Relaxed structures: Pd2AuIn

In Pd2AuIn, every Pd atom was replaced by Ag or Sn. Each began in the structure of Pd2AuIn, and the atoms and the lattice relaxed within its symmetry.

Pd2AuIn (Fm-3m), unstable to distortion according to a learned potential, relaxed in PBE (VASP):
{"group": "Fm-3m", "cell": {"a": 6.503}, "sites": [["Au", "4b", 0, 0, 0.5], ["In", "4a", 0, 0, 0], ["Pd", "8c", 0.25, 0.25, 0.25]]}

Ag2AuIn (Fm-3m), held on the lattice of Pd2AuIn, relaxed in PBE (VASP):
{"group": "Fm-3m", "cell": {"a": 6.503}, "sites": [["Ag", "8c", 0.25, 0.25, 0.25], ["Au", "4b", 0, 0, 0.5], ["In", "4a", 0, 0, 0]]}
